Computed properties of BaIn2TeSe3 (C2)

This crystal was modelled from BaIn2Te4 (I422) by replacing 75% of the Te by Se in an ordered pattern.

Method
HSE06: hybrid DFT, gave the structure
r2SCAN: meta-GGA DFT, relaxed for itself
r2SCAN+SOC: meta-GGA DFT, relaxed for itself

Computing times, on virtual CPUs of a shared AMD EPYC server
Method | k-points | One run
HSE06 | 4×4×4 | 1.8 min on 2 CPUs
r2SCAN | 5×5×5 | 1.7 min on 1 CPU
r2SCAN+SOC | 5×5×5 | 2 min on 2 CPUs
One run is the wall time to compute the 7-atom cell from scratch, at fixed geometry with those k-points, plus any analysis of its bands, orbitals and charges, which differs between methods. Semilocal runs correct the energies, forces and stresses of HSE06 for a coarse k-mesh, and a single run's time leaves them out.

Properties
Property | Method and value
Band gap (eV) | HSE06 gives 2.58, r2SCAN gives 2.11, r2SCAN+SOC gives 1.95
Formation energy (eV/atom) | HSE06 gives −1.107, r2SCAN gives −1.159, r2SCAN+SOC gives −1.157
Volume per atom (Å³) | HSE06 gives 33.65, r2SCAN gives 33.64, r2SCAN+SOC gives 33.64
Harmonic-mean electron mass (m_e) | r2SCAN gives 0.339, r2SCAN+SOC gives 0.338
Harmonic-mean hole mass (m_e) | r2SCAN+SOC gives 0.67

In HSE06 the gap is indirect.

Stability
At 0 K, HSE06 finds no imaginary vibration at the zone centre, though the machine-learned potential MACE-MPA-0 finds almost no stiffness against one strain. Its HSE06 energy of mixing from BaIn2Te4 and BaIn2Se4 in the I422 structure is +11 meV/atom.

Structure
The crystal is monoclinic (C2). Its primitive cell in fractional coordinates:
a, b, c = 6.787, 6.787, 6.944 Å; α, β, γ = 105.65°, 105.65°, 119.39°
In 0.4951 0.0032 0.507
In 0.9968 0.5049 0.493
Se 0.0688 0.5751 0.1598
Se 0.5797 0.4203 0.5
Se 0.4249 0.9312 0.8402
Te 0.9314 0.0686 0.5
Ba 0.0034 0.9966 0

Ba has 6 Se at 3.45 to 3.54 and 2 Te at 3.57 Å; In has 3 Se at 2.61 to 2.62 and 1 Te at 2.79 Å.